Nb2Mo2Ge3Si5 (Amm2)

This crystal was derived from V2Mo2Ge3Si5 (Amm2; itself made from MoSi2 by substitution) by replacing V by Nb.

How was it computed?
VASP relaxed the cell in r2SCAN, with PBE PAW potentials (Si, Ge_d, Nb_sv, Mo_sv), a 500 eV cutoff, Gaussian smearing of 0.1 eV. A copy was also relaxed with PBEsol (VASP) and the machine-learned potential MACE-MPA-0.

Computing times, on virtual CPUs of a shared server
Method | k-points | One run
r2SCAN (VASP) | 3×8×8 | not given
r2SCAN (GPAW) | 3×8×8 | 1.8 min on 8 CPUs
PBEsol (VASP) | 3×8×8 | not given
SCAN (GPAW) | 3×8×8 | 2.4 min on 6 CPUs
MACE-MPA-0 | n/a | under 1 s on 1 CPU
One run is the wall time to compute the 12-atom cell from scratch, at fixed geometry with those k-points, plus any analysis of its bands, orbitals and charges, which differs between methods.

The density of states is a broadened average over interpolated bands, and can be 20% or more from the value at the Fermi level itself.

Where are the atoms?
data_Nb2Mo2Ge3Si5
_symmetry_space_group_name_H-M 'Amm2'
_symmetry_Int_Tables_number 38
_cell_length_a 9.282
_cell_length_b 4.647
_cell_length_c 8.127
_cell_angle_alpha 90
_cell_angle_beta 90
_cell_angle_gamma 90
loop_
_atom_site_label
_atom_site_fract_x
_atom_site_fract_y
_atom_site_fract_z
Si1 0 0 0.3344
Si2 0.2503 0 0.838
Si3 0.2468 0 0.1634
Nb1 0 0 0.9999
Nb2 0.5 0 0.0001
Ge1 0 0 0.6677
Ge2 0.5 0 0.3327
Ge3 0.5 0 0.6662
Mo1 0.2475 0 0.4981

What is known of its stability?
At 0 K, MACE-MPA-0 finds no imaginary vibration in a supercell of 48 atoms.

What does the calculation predict?
Property | Method and value
Formation energy (eV/atom) | r2SCAN gives −0.308, PBEsol gives −0.450, MACE-MPA-0 gives −0.356
Volume per atom (Å³) | r2SCAN gives 14.61, PBEsol gives 14.44, MACE-MPA-0 gives 14.66
Bulk modulus (GPa) | MACE-MPA-0 gives 186
Density of states within 0.4 eV of E_F (states/eV per atom) | r2SCAN gives 0.28, PBEsol gives 0.30

It has no band gap in r2SCAN, and the states at the Fermi level are mainly Mo d and Nb d.